Relaxed structures: CaBi2HfO6

In CaBi2HfO6, every Hf atom was replaced by Ti, Zr or Sn. Each began in the structure of CaBi2HfO6, and the atoms and the lattice relaxed within its symmetry.

CaBi2HfO6 (P-6m2), unstable to distortion according to a learned potential, relaxed in HSE06 (VASP):
{"group": "P-6m2", "cell": {"a": 3.759, "c": 12.711}, "sites": [["Bi", "2g", 0, 0, 0.2652], ["Ca", "1f", "2/3", "1/3", 0.5], ["Hf", "1c", "1/3", "2/3", 0], ["O", "1a", 0, 0, 0], ["O", "1b", 0, 0, 0.5], ["O", "2h", "1/3", "2/3", 0.1542], ["O", "2i", "2/3", "1/3", 0.3181]]}

CaBi2TiO6 (P-6m2), unstable to distortion according to a learned potential, relaxed in PBEsol (VASP):
{"group": "P-6m2", "cell": {"a": 3.728, "c": 12.338}, "sites": [["Bi", "2g", 0, 0, 0.256], ["Ca", "1f", "2/3", "1/3", 0.5], ["O", "1a", 0, 0, 0], ["O", "1b", 0, 0, 0.5], ["O", "2h", "1/3", "2/3", 0.1479], ["O", "2i", "2/3", "1/3", 0.3135], ["Ti", "1c", "1/3", "2/3", 0]]}

CaBi2TiO6 (P-6m2), unstable to distortion according to a learned potential, relaxed in r2SCAN (VASP):
{"group": "P-6m2", "cell": {"a": 3.746, "c": 12.404}, "sites": [["Bi", "2g", 0, 0, 0.2563], ["Ca", "1f", "2/3", "1/3", 0.5], ["O", "1a", 0, 0, 0], ["O", "1b", 0, 0, 0.5], ["O", "2h", "1/3", "2/3", 0.1472], ["O", "2i", "2/3", "1/3", 0.313], ["Ti", "1c", "1/3", "2/3", 0]]}

CaBi2ZrO6 (P-6m2), unstable to distortion according to a learned potential, relaxed in PBEsol (VASP):
{"group": "P-6m2", "cell": {"a": 3.774, "c": 12.613}, "sites": [["Bi", "2g", 0, 0, 0.2666], ["Ca", "1f", "2/3", "1/3", 0.5], ["O", "1a", 0, 0, 0], ["O", "1b", 0, 0, 0.5], ["O", "2h", "1/3", "2/3", 0.1572], ["O", "2i", "2/3", "1/3", 0.3189], ["Zr", "1c", "1/3", "2/3", 0]]}

CaBi2ZrO6 (P-6m2), unstable to distortion according to a learned potential, relaxed in r2SCAN (VASP):
{"group": "P-6m2", "cell": {"a": 3.792, "c": 12.675}, "sites": [["Bi", "2g", 0, 0, 0.2666], ["Ca", "1f", "2/3", "1/3", 0.5], ["O", "1a", 0, 0, 0], ["O", "1b", 0, 0, 0.5], ["O", "2h", "1/3", "2/3", 0.1567], ["O", "2i", "2/3", "1/3", 0.3185], ["Zr", "1c", "1/3", "2/3", 0]]}

CaBi2SnO6 (P-6m2), unstable to distortion according to a learned potential, relaxed in PBEsol (VASP):
{"group": "P-6m2", "cell": {"a": 3.813, "c": 12.318}, "sites": [["Bi", "2g", 0, 0, 0.265], ["Ca", "1f", "2/3", "1/3", 0.5], ["O", "1a", 0, 0, 0], ["O", "1b", 0, 0, 0.5], ["O", "2h", "1/3", "2/3", 0.1578], ["O", "2i", "2/3", "1/3", 0.3152], ["Sn", "1c", "1/3", "2/3", 0]]}

CaBi2SnO6 (P-6m2), unstable to distortion according to a learned potential, relaxed in r2SCAN (VASP):
{"group": "P-6m2", "cell": {"a": 3.819, "c": 12.418}, "sites": [["Bi", "2g", 0, 0, 0.2644], ["Ca", "1f", "2/3", "1/3", 0.5], ["O", "1a", 0, 0, 0], ["O", "1b", 0, 0, 0.5], ["O", "2h", "1/3", "2/3", 0.1562], ["O", "2i", "2/3", "1/3", 0.3151], ["Sn", "1c", "1/3", "2/3", 0]]}

CaBi2TiO6 (P-6m2), held on the lattice of CaBi2HfO6, relaxed in HSE06 (VASP):
{"group": "P-6m2", "cell": {"a": 3.759, "c": 12.71}, "sites": [["Bi", "2g", 0, 0, 0.2538], ["Ca", "1f", "2/3", "1/3", 0.5], ["O", "1a", 0, 0, 0], ["O", "1b", 0, 0, 0.5], ["O", "2h", "1/3", "2/3", 0.1432], ["O", "2i", "2/3", "1/3", 0.3108], ["Ti", "1c", "1/3", "2/3", 0]]}

CaBi2TiO6 (P-6m2), held on the lattice of CaBi2HfO6, relaxed in PBEsol (VASP):
{"group": "P-6m2", "cell": {"a": 3.752, "c": 12.67}, "sites": [["Bi", "2g", 0, 0, 0.2539], ["Ca", "1f", "2/3", "1/3", 0.5], ["O", "1a", 0, 0, 0], ["O", "1b", 0, 0, 0.5], ["O", "2h", "1/3", "2/3", 0.1448], ["O", "2i", "2/3", "1/3", 0.3124], ["Ti", "1c", "1/3", "2/3", 0]]}

CaBi2TiO6 (P-6m2), held on the lattice of CaBi2HfO6, relaxed in r2SCAN (VASP):
{"group": "P-6m2", "cell": {"a": 3.769, "c": 12.723}, "sites": [["Bi", "2g", 0, 0, 0.2542], ["Ca", "1f", "2/3", "1/3", 0.5], ["O", "1a", 0, 0, 0], ["O", "1b", 0, 0, 0.5], ["O", "2h", "1/3", "2/3", 0.1443], ["O", "2i", "2/3", "1/3", 0.3119], ["Ti", "1c", "1/3", "2/3", 0]]}
